Relaxed structures: BaCo6As4

Films of BaCo6As4 with (101) faces were cut to different thicknesses. Each has the bulk's composition, and bare surfaces. Indices refer to the conventional cell of the ordered crystal (I4/mmm). The in-plane lattice was held at the bulk's, and all atoms relaxed.

The (101) surface of BaCo6As4 (I4/mmm), 3.7 Å film, spin-polarized, relaxed in PBEsol (doubtful):
11
Lattice="3.7725 0 0 -1.8862 11.9053 0 0 0 16.1131" pbc="T T F"
As 1.886 6.208 5.761
Co 0 7.222 6.343
Co 1.886 4.818 7.587
As 1.886 2.24 7.829
Co 1.886 7.253 7.873
Ba 1.886 11.308 8.057
Co 0 3.457 8.24
As 0 8.47 8.284
Co 0 5.892 8.526
Co 1.886 3.488 9.77
As 0 4.502 10.352

The (101) surface of BaCo6As4 (I4/mmm), 3.7 Å film, spin-polarized, relaxed in r2SCAN (doubtful):
11
Lattice="3.7904 0 0 -1.8952 12.0616 0 0 0 16.1131" pbc="T T F"
As 1.895 6.271 5.74
Co 0 7.363 6.342
Co 1.895 4.768 7.572
As 1.895 2.16 7.816
Co 1.895 7.359 7.859
Ba 1.895 11.456 8.057
Co 0 3.492 8.254
As 0 8.69 8.297
Co 0 6.083 8.541
Co 1.895 3.488 9.771
As 0 4.58 10.373

The (101) surface of BaCo6As4 (I4/mmm), 7.4 Å film, spin-polarized, relaxed in PBEsol:
22
Lattice="3.7725 0 0 -1.8862 11.9053 0 0 0 19.8379" pbc="T T F"
As 1.886 1.847 6.447
Co 0 2.995 6.909
Co 0 5.295 7.206
As 1.886 6.651 7.154
Co 0 7.781 7.626
Ba 1.886 11.56 7.944
Co 1.886 2.506 8.683
Co 1.886 5.147 8.926
As 0 3.818 8.995
Co 1.886 7.881 9.25
As 0 9.172 9.438
As 1.886 0.94 10.4
Co 0 2.232 10.588
As 1.886 6.294 10.842
Co 0 4.965 10.912
Co 0 7.607 11.155
Ba 1.886 10.457 11.893
Co 1.886 2.331 12.212
Co 1.886 4.817 12.632
As 0 3.461 12.684
Co 1.886 7.117 12.929
As 0 8.266 13.391

The (101) surface of BaCo6As4 (I4/mmm), 7.4 Å film, spin-polarized, relaxed in r2SCAN (doubtful):
22
Lattice="3.7904 0 0 -1.8952 12.0616 0 0 0 19.8379" pbc="T T F"
As 1.895 1.717 6.381
Co 0 2.895 6.86
As 1.895 6.671 7.04
Co 0 5.316 7.113
Co 0 7.756 7.783
Ba 1.895 11.642 7.898
Co 1.895 2.525 8.639
Co 1.895 5.215 8.918
As 0 3.853 8.961
Co 1.895 7.97 9.226
As 0 9.332 9.507
As 1.895 0.913 10.33
Co 0 2.275 10.612
Co 0 5.03 10.92
As 1.895 6.392 10.877
Co 0 7.72 11.198
Ba 1.895 10.665 11.94
Co 1.895 2.489 12.055
Co 1.895 4.929 12.725
As 0 3.574 12.798
Co 1.895 7.35 12.977
As 0 8.528 13.457

The (101) surface of BaCo6As4 (I4/mmm), 11.2 Å film, spin-polarized, relaxed in PBEsol:
33
Lattice="3.7725 0 0 -1.8862 11.9053 0 0 0 23.5627" pbc="T T F"
As 1.886 1.878 6.374
Co 0 3.042 6.87
Co 0 5.338 7.232
As 1.886 6.681 7.23
Co 0 7.798 7.711
Ba 1.886 11.536 7.81
Co 1.886 2.578 8.582
As 0 3.878 8.976
Co 1.886 5.21 9.023
Co 1.886 7.853 9.37
As 0 9.159 9.5
As 1.886 0.956 10.191
Co 0 2.186 10.47
Co 0 4.947 10.933
As 1.886 6.281 11.048
Co 0 7.639 11.248
Ba 1.886 10.71 11.781
Co 1.886 1.876 12.315
As 0 3.234 12.515
Co 1.886 4.568 12.629
Co 1.886 7.329 13.093
As 0 8.558 13.372
As 1.886 0.355 14.063
Co 0 1.662 14.193
Co 0 4.305 14.54
As 1.886 5.637 14.586
Co 0 6.937 14.98
Ba 1.886 9.884 15.753
Co 1.886 1.717 15.852
As 0 2.834 16.333
Co 1.886 4.176 16.331
Co 1.886 6.473 16.693
As 0 7.637 17.189
